Relaxed structures: LaCrGe3

In LaCrGe3, the spins of the Cr atoms were started parallel, alternating in sign from one plane of Cr to the next, or absent. The atoms, the lattice and the sizes of the moments relaxed in each state.

LaCrGe3 (started in P63/mmc), spins alternating (10-10) planes, relaxed in PBE (Quantum ESPRESSO):
{"group": "Cmcm", "cell": {"a": 6.219, "b": 10.782, "c": 5.745}, "sites": [["Cr", "4a", 0, 0, 0], ["Ge", "4c", 0, 0.1913, 0.75], ["Ge", "8g", 0.2136, 0.4032, 0.75], ["La", "4c", 0, 0.3347, 0.25]]}
